Relaxed structures: Mo8Ga40Ge

One point defect at a time was put into Mo8Ga40Ge: Ga vacancy (site 1 of 8); Ga vacancy (site 7 of 8); B interstitial. The perfect cell has 49 atoms. Its lattice was held, and the atoms relaxed.

Mo8Ga40Ge (R-3), relaxed in r2SCAN:
{"group": "R-3", "cell": {"a": 13.919, "c": 15.225}, "sites": [["Ga", "3b", 0, 0, 0.5], ["Ga", "9e", 0, 0.5, 0], ["Ga", "18f", 0.0013, 0.1833, 0.7797], ["Ga", "18f", 0.0091, 0.6864, 0.7657], ["Ga", "18f", 0.0122, 0.1572, 0.1128], ["Ga", "18f", 0.0141, 0.882, 0.6583], ["Ga", "18f", 0.0251, 0.5346, 0.6601], ["Ga", "18f", 0.0972, 0.5375, 0.1699], ["Ge", "3a", 0, 0, 0], ["Mo", "6c", 0, 0, 0.2162], ["Mo", "18f", 0.0166, 0.704, 0.5957]]}

Mo8Ga40Ge (R-3), relaxed in PBEsol:
{"group": "R-3", "cell": {"a": 13.835, "c": 15.195}, "sites": [["Ga", "3b", 0, 0, 0.5], ["Ga", "9e", 0, 0.5, 0], ["Ga", "18f", 0.0042, 0.1853, 0.7799], ["Ga", "18f", 0.0116, 0.6911, 0.7652], ["Ga", "18f", 0.0126, 0.1576, 0.1166], ["Ga", "18f", 0.0151, 0.8845, 0.6546], ["Ga", "18f", 0.0296, 0.5371, 0.6601], ["Ga", "18f", 0.091, 0.5327, 0.171], ["Ge", "3a", 0, 0, 0], ["Mo", "6c", 0, 0, 0.2179], ["Mo", "18f", 0.0174, 0.7045, 0.5952]]}

A neutral Ga vacancy (site 1 of 8) in Mo8Ga40Ge (R-3), 49-atom cell, relaxed in r2SCAN:
{"group": "R-3", "cell": {"a": 13.919, "c": 15.225}, "sites": [["Ga", "9e", 0, 0.5, 0], ["Ga", "18f", 0.0005, 0.1829, 0.7772], ["Ga", "18f", 0.0074, 0.6878, 0.7661], ["Ga", "18f", 0.0119, 0.8853, 0.6519], ["Ga", "18f", 0.0132, 0.1577, 0.1142], ["Ga", "18f", 0.0234, 0.5346, 0.6628], ["Ga", "18f", 0.1021, 0.5408, 0.1676], ["Ge", "3a", 0, 0, 0], ["Mo", "6c", 0, 0, 0.2169], ["Mo", "18f", 0.0179, 0.703, 0.5963]]}

A neutral Ga vacancy (site 1 of 8) in Mo8Ga40Ge (R-3), 49-atom cell, relaxed in PBEsol:
{"group": "R-3", "cell": {"a": 13.835, "c": 15.195}, "sites": [["Ga", "9e", 0, 0.5, 0], ["Ga", "18f", 0.0025, 0.185, 0.7781], ["Ga", "18f", 0.0102, 0.6925, 0.7656], ["Ga", "18f", 0.013, 0.8857, 0.6527], ["Ga", "18f", 0.0136, 0.1583, 0.1161], ["Ga", "18f", 0.0274, 0.5378, 0.6621], ["Ga", "18f", 0.094, 0.5349, 0.1691], ["Ge", "3a", 0, 0, 0], ["Mo", "6c", 0, 0, 0.2166], ["Mo", "18f", 0.0184, 0.7054, 0.5955]]}

A neutral Ga vacancy (site 7 of 8) in Mo8Ga40Ge (R-3), 49-atom cell, relaxed in r2SCAN:
48
Lattice="6.9597 4.0182 5.0749 -6.9597 4.0182 5.0749 0 -8.0364 5.0749" pbc="T T T"
Ge -0.046 -0.091 0.372
Mo 0.04 0.039 3.173
Ga 1.242 -2.239 3.328
Ga -2.496 0.095 3.371
Ga 1.332 2.183 3.351
Ga -0.92 -1.771 4.717
Ga 0.302 -4.301 4.99
Ga -3.831 1.875 4.995
Ga 3.627 2.412 5.028
Ga -3.543 -1.96 5.141
Ga 1.644 0.093 5.235
Ga -0.859 1.323 5.332
Mo -1.96 -3.753 6.126
Mo 4.132 0.14 6.104
Mo -2.249 3.544 6.15
Ga 2.587 -4.113 6.598
Ga -4.93 -0.168 6.615
Ga 2.263 4.361 6.592
Ga -0.999 -6.09 6.849
Ga -4.753 3.796 6.865
Ga 0.156 -2.903 7.544
Ga -2.396 -1.553 7.626
Ga 2.453 -1.312 7.609
Ga 0.006 0.004 7.579
Ga -2.567 1.245 7.554
Ga 2.925 1.87 7.584
Ga -0.088 2.854 7.642
Ga 4.992 -3.872 8.529
Ga 0.844 6.255 8.51
Ga -2.289 -4.279 8.631
Ga 4.765 0.08 8.57
Ga -2.481 4.061 8.643
Ga -5.908 -2.507 8.706
Mo 2.341 -3.611 9.079
Mo -4.274 -0.259 9.082
Mo 1.934 3.85 9.089
Ga 0.971 -1.347 9.867
Ga 0.675 1.638 9.948
Ga -1.772 -0.171 9.998
Ga 0.031 -4.018 10.115
Ga -3.519 1.969 10.107
Ga -3.563 -2.466 10.22
Ga 3.841 -1.85 10.22
Ga -0.378 4.61 10.39
Ga -1.229 -2.21 11.803
Ga 2.499 0.044 11.838
Ga -1.276 2.206 11.813
Mo -0.015 0.009 11.855

A neutral Ga vacancy (site 7 of 8) in Mo8Ga40Ge (R-3), 49-atom cell, relaxed in PBEsol:
48
Lattice="6.9174 3.9938 5.0648 -6.9174 3.9938 5.0648 0 -7.9876 5.0648" pbc="T T T"
Ge -0.098 -0.16 0.431
Mo 0.028 0.027 3.165
Ga 1.12 -2.298 3.267
Ga -2.507 -0.045 3.256
Ga 1.361 2.169 3.336
Ga 0.297 -4.338 4.989
Ga 3.379 -2.024 5.005
Ga -3.846 1.847 4.98
Ga 0.049 3.97 5.038
Ga -3.476 -1.951 5.062
Ga -0.749 -1.546 5.092
Ga 3.689 2.463 5.072
Ga 1.647 0.128 5.205
Ga -0.923 1.336 5.245
Mo -1.922 -3.697 6.13
Mo 4.108 0.153 6.107
Mo -2.238 3.499 6.137
Ga 2.623 -4.133 6.579
Ga -4.946 -0.252 6.589
Ga 2.275 4.405 6.582
Ga -0.974 -6.014 6.894
Ga -4.71 3.739 6.907
Ga 0.197 -2.857 7.523
Ga 0.015 0.008 7.548
Ga -2.639 1.261 7.53
Ga 2.601 1.709 7.533
Ga -2.513 -1.624 7.639
Ga 2.674 -1.363 7.647
Ga -0.132 2.933 7.645
Ga 4.951 -3.865 8.447
Ga 0.855 6.203 8.44
Ga 4.941 0.349 8.524
Ga -2.26 -4.284 8.621
Ga -2.521 4.075 8.633
Ga -5.902 -2.538 8.686
Mo 2.342 -3.558 9.055
Mo -4.254 -0.267 9.057
Mo 1.901 3.799 9.058
Ga 0.955 -1.352 9.84
Ga -1.729 -0.153 9.916
Ga 0.673 1.598 9.91
Ga -3.582 -2.481 10.222
Ga 3.897 -1.802 10.165
Ga -0.377 4.617 10.356
Ga -1.251 -2.195 11.77
Mo -0.014 0 11.821
Ga 2.499 0.04 11.797
Ga -1.257 2.213 11.787

A neutral B interstitial in Mo8Ga40Ge (R-3), 49-atom cell, relaxed in r2SCAN:
50
Lattice="6.9597 4.0182 5.0749 -6.9597 4.0182 5.0749 0 -8.0364 5.0749" pbc="T T T"
Mo -0.007 -0.009 3.268
Ga -2.568 0.118 3.346
Ga 1.181 2.238 3.316
Ga 1.257 -2.217 3.358
Ga 0.301 -4.364 4.946
Ga 3.53 2.438 4.914
Ga 1.767 0.144 5.11
Ga -1.03 1.466 5.174
Ga -4.264 2.028 5.186
Ga -0.689 -1.519 5.284
Mo -1.968 -3.735 6.142
Mo 4.176 0.235 6.136
Mo -2.275 3.571 6.133
B -6.381 2.753 6.205
Ga 2.544 -4.116 6.535
Ga 2.364 4.267 6.538
Ga -4.799 -0.232 6.558
Ga -0.933 -6.179 6.67
Ga -4.758 4.023 6.914
Ga 5.59 2.246 6.963
Ga 0.143 -2.982 7.508
Ga -2.637 1.341 7.49
Ga 2.377 1.594 7.515
Ga -2.4 -1.558 7.632
Ga 2.474 -1.253 7.623
Ga -0.024 -0.003 7.571
Ga -0.128 2.717 7.642
Ga 0.957 5.986 8.129
Ga 4.725 -3.858 8.324
Ga -5.696 -2.194 8.393
Ga -2.316 -4.31 8.63
Ga 4.859 0.07 8.64
Ga -2.374 4.136 8.662
Mo 2.224 -3.535 9.024
Mo -4.178 -0.157 9.031
Mo 1.931 3.762 9.05
Ga 0.978 -1.318 9.932
Ga -1.625 -0.129 9.924
Ga 3.507 2.001 10.044
Ga 0.671 1.706 10.107
Ga -3.389 2.008 10.143
Ga -0.001 -3.912 10.203
Ga -3.567 -2.406 10.209
Ga 3.878 -1.913 10.24
Ga -0.192 4.664 10.38
Ga 2.537 0.016 11.814
Ga -1.393 -2.121 11.86
Ga -1.248 2.289 11.927
Mo -0.001 0.034 12.026
Ge -0.093 0.183 14.937

A neutral B interstitial in Mo8Ga40Ge (R-3), 49-atom cell, relaxed in PBEsol:
50
Lattice="6.9174 3.9938 5.0648 -6.9174 3.9938 5.0648 0 -7.9876 5.0648" pbc="T T T"
Ga 1.256 -2.228 3.281
Mo -0.005 -0.007 3.25
Ga 1.18 2.241 3.307
Ga -2.56 0.181 3.378
Ga 0.317 -4.351 4.93
Ga 3.532 2.445 4.894
Ga -0.677 -1.58 5.184
Ga 1.712 0.154 5.152
Ga -0.979 1.411 5.242
Ga -4.237 2.022 5.17
Mo -1.938 -3.722 6.131
Mo 4.14 0.239 6.126
Mo -2.268 3.55 6.128
B -6.34 2.707 6.254
Ga 2.537 -4.117 6.518
Ga -4.81 -0.238 6.542
Ga 2.362 4.252 6.526
Ga -0.908 -6.138 6.682
Ga 5.486 2.288 6.948
Ga -4.716 4.021 6.941
Ga 0.148 -2.885 7.495
Ga -2.616 1.323 7.47
Ga 2.364 1.595 7.498
Ga -2.433 -1.61 7.627
Ga 2.517 -1.258 7.618
Ga -0.02 0.004 7.564
Ga -0.148 2.846 7.639
Ga 0.939 5.95 8.126
Ga 4.687 -3.807 8.255
Ga -5.674 -2.168 8.334
Ga -2.288 -4.377 8.609
Ga 4.868 0.089 8.615
Ga -2.411 4.127 8.653
Mo 2.215 -3.491 9.009
Mo -4.127 -0.166 9.01
Mo 1.91 3.734 9.033
Ga -1.611 -0.104 9.899
Ga 0.982 -1.337 9.968
Ga 0.655 1.636 10.018
Ga 3.485 1.983 10.024
Ga -3.57 -2.434 10.143
Ga -3.388 2.006 10.118
Ga -0.014 -3.904 10.152
Ga 3.879 -1.896 10.205
Ga -0.201 4.635 10.39
Ga -1.412 -2.104 11.835
Ga 2.536 0.013 11.827
Ga -1.196 2.307 11.898
Mo -0.003 0.022 11.999
Ge -0.076 0.135 14.905
